Relaxed structures: LaLuAl2O6

In LaLuAl2O6, every Lu atom was replaced by Ti, Fe or Bi. Each began in the structure of LaLuAl2O6, and the atoms and the lattice relaxed within its symmetry.

LaBiAl2O6 (P4/mmm), held on the lattice of LaLuAl2O6, relaxed in r2SCAN (VASP):
{"group": "P4/mmm", "cell": {"a": 3.722, "c": 7.441}, "sites": [["Al", "2g", 0, 0, 0.2519], ["Bi", "1d", 0.5, 0.5, 0.5], ["La", "1c", 0.5, 0.5, 0], ["O", "1a", 0, 0, 0], ["O", "1b", 0, 0, 0.5], ["O", "4i", 0, 0.5, 0.2506]]}

LaBiAl2O6 (P4/mmm), held on the lattice of LaLuAl2O6, relaxed in PBEsol (VASP):
{"group": "P4/mmm", "cell": {"a": 3.716, "c": 7.424}, "sites": [["Al", "2g", 0, 0, 0.2513], ["Bi", "1d", 0.5, 0.5, 0.5], ["La", "1c", 0.5, 0.5, 0], ["O", "1a", 0, 0, 0], ["O", "1b", 0, 0, 0.5], ["O", "4i", 0, 0.5, 0.2497]]}
